Relaxed structures: CaCoNiGe2

In CaCoNiGe2, every Ge atom was replaced by Si or Sn. Each began in the structure of CaCoNiGe2, and the atoms and the lattice relaxed within its symmetry.

CaCoNiGe2 (I-4m2), spin-polarized, relaxed in LDA (our DFT code) (doubtful):
{"group": "I-4m2", "cell": {"a": 3.9, "c": 10.045}, "sites": [["Ca", "2a", 0, 0, 0], ["Co", "2c", 0, 0.5, 0.25], ["Ge", "4e", 0, 0, 0.3711], ["Ni", "2d", 0, 0.5, 0.75]]}

CaCoNiGe2 (I-4m2), spin-polarized, relaxed in optPBE-vdW (VASP):
{"group": "I-4m2", "cell": {"a": 4.044, "c": 10.249}, "sites": [["Ca", "2a", 0, 0, 0], ["Co", "2c", 0, 0.5, 0.25], ["Ge", "4e", 0, 0, 0.3694], ["Ni", "2d", 0, 0.5, 0.75]]}

CaCoNiSi2 (I-4m2), relaxed in LDA (our DFT code):
{"group": "I-4m2", "cell": {"a": 3.831, "c": 9.686}, "sites": [["Ca", "2a", 0, 0, 0], ["Co", "2c", 0, 0.5, 0.25], ["Ni", "2d", 0, 0.5, 0.75], ["Si", "4e", 0, 0, 0.3709]]}

CaCoNiSi2 (I-4m2), relaxed in optPBE-vdW (VASP):
{"group": "I-4m2", "cell": {"a": 3.948, "c": 9.852}, "sites": [["Ca", "2a", 0, 0, 0], ["Co", "2c", 0, 0.5, 0.25], ["Ni", "2d", 0, 0.5, 0.75], ["Si", "4e", 0, 0, 0.3706]]}

CaCoNiSn2 (I-4m2), spin-polarized, relaxed in LDA (our DFT code):
{"group": "I-4m2", "cell": {"a": 4.18, "c": 10.843}, "sites": [["Ca", "2a", 0, 0, 0], ["Co", "2c", 0, 0.5, 0.25], ["Ni", "2d", 0, 0.5, 0.75], ["Sn", "4e", 0, 0, 0.3682]]}

CaCoNiSn2 (I-4m2), spin-polarized, relaxed in optPBE-vdW (VASP):
{"group": "I-4m2", "cell": {"a": 4.337, "c": 11.069}, "sites": [["Ca", "2a", 0, 0, 0], ["Co", "2c", 0, 0.5, 0.25], ["Ni", "2d", 0, 0.5, 0.75], ["Sn", "4e", 0, 0, 0.367]]}

CaCoNiSn2 (I-4m2), spin-polarized, relaxed in r2SCAN (our DFT code):
{"group": "I-4m2", "cell": {"a": 4.339, "c": 10.846}, "sites": [["Ca", "2a", 0, 0, 0], ["Co", "2c", 0, 0.5, 0.25], ["Ni", "2d", 0, 0.5, 0.75], ["Sn", "4e", 0, 0, 0.3653]]}

CaCoNiSi2 (I-4m2), held on the lattice of CaCoNiGe2, spin-polarized, relaxed in PBEsol (VASP):
{"group": "I-4m2", "cell": {"a": 3.964, "c": 10.116}, "sites": [["Ca", "2a", 0, 0, 0], ["Co", "2c", 0, 0.5, 0.25], ["Ni", "2d", 0, 0.5, 0.75], ["Si", "4e", 0, 0, 0.3658]]}

CaCoNiSi2 (I-4m2), held on the lattice of CaCoNiGe2, spin-polarized, relaxed in LDA (our DFT code):
{"group": "I-4m2", "cell": {"a": 3.899, "c": 10.046}, "sites": [["Ca", "2a", 0, 0, 0], ["Co", "2c", 0, 0.5, 0.25], ["Ni", "2d", 0, 0.5, 0.75], ["Si", "4e", 0, 0, 0.3664]]}

CaCoNiSi2 (I-4m2), held on the lattice of CaCoNiGe2, spin-polarized, relaxed in optPBE-vdW (VASP):
{"group": "I-4m2", "cell": {"a": 4.044, "c": 10.249}, "sites": [["Ca", "2a", 0, 0, 0], ["Co", "2c", 0, 0.5, 0.25], ["Ni", "2d", 0, 0.5, 0.75], ["Si", "4e", 0, 0, 0.3649]]}

CaCoNiSi2 (I-4m2), held on the lattice of CaCoNiGe2, spin-polarized, relaxed in r2SCAN (our DFT code):
{"group": "I-4m2", "cell": {"a": 4.023, "c": 10.081}, "sites": [["Ca", "2a", 0, 0, 0], ["Co", "2c", 0, 0.5, 0.25], ["Ni", "2d", 0, 0.5, 0.75], ["Si", "4e", 0, 0, 0.363]]}
